Ca3PClI2 (P4/mmm)

Ca3PClI2 was modelled from Ca3AsClBr2 (P4/mmm) by replacing As by P, then replacing Br by I.

HSE06: hybrid DFT (VASP), gave the structure
r2SCAN: meta-GGA DFT (VASP), relaxed for itself
PET-OMAD-S: machine-learned potential, relaxed for itself
rSCAN: meta-GGA DFT (Quantum ESPRESSO), at the HSE06 geometry

Computing times, on virtual CPUs of a shared Intel Xeon server
Method | k-points | One run
HSE06 (VASP) | 3×3×3 | not given
r2SCAN (VASP) | 4×4×4 | not given
rSCAN (Quantum ESPRESSO) | 4×4×4 | 4.4 min on 2 CPUs
r2SCAN-L (VASP) | 4×4×4 | not given
r2SCANh (VASP) | 3×3×3 | not given
PET-OMAD-S | n/a | under 1 s on 1 CPU
One run is the wall time to compute the 7-atom cell from scratch, at fixed geometry with those k-points, plus any analysis of its bands, orbitals and charges, which differs between methods. Semilocal runs correct the energies, forces and stresses of HSE06 (VASP) and r2SCANh (VASP) for a coarse k-mesh, and a single run's time leaves them out.

A machine-learned potential finds that this structure, once disturbed, distorts and gains at least 28 meV per atom. Spin-orbit coupling is left out of the properties listed below, though the crystal holds I. The formation energy's elemental references include the I2 molecule and orthorhombic P. The HSE06 k-mesh is coarse, which can put its gap about 0.05 eV off.

data_Ca3PClI2
_symmetry_space_group_name_H-M 'P4/mmm'
_symmetry_Int_Tables_number 123
_cell_length_a 5.955
_cell_length_b 5.955
_cell_length_c 6.233
_cell_angle_alpha 90
_cell_angle_beta 90
_cell_angle_gamma 90
loop_
_atom_site_label
_atom_site_fract_x
_atom_site_fract_y
_atom_site_fract_z
Cl1 0.5 0.5 0.5
Ca1 0 0 0
Ca2 0 0.5 0.5
P1 0 0 0.5
I1 0 0.5 0

Property | Method and value
Band gap (eV) | HSE06 gives 2.20, r2SCAN gives 1.70, rSCAN gives 1.80
Formation energy (eV/atom) | HSE06 gives −1.744, r2SCAN gives −1.889, PET-OMAD-S gives −1.674
Volume per atom (Å³) | HSE06 gives 31.58, r2SCAN gives 31.48, PET-OMAD-S gives 30.20
Bulk modulus (GPa) | HSE06 gives 35, r2SCAN gives 37, PET-OMAD-S gives 37
Harmonic-mean electron mass (m_e) | r2SCAN gives 0.381
Harmonic-mean hole mass (m_e) | r2SCAN gives 0.39

In HSE06 the gap is direct; the valence edge is mainly P p and I p; the conduction edge is mainly Ca d.

At 0 K, PBEsol in the program VASP finds a vibration that is very soft or unstable.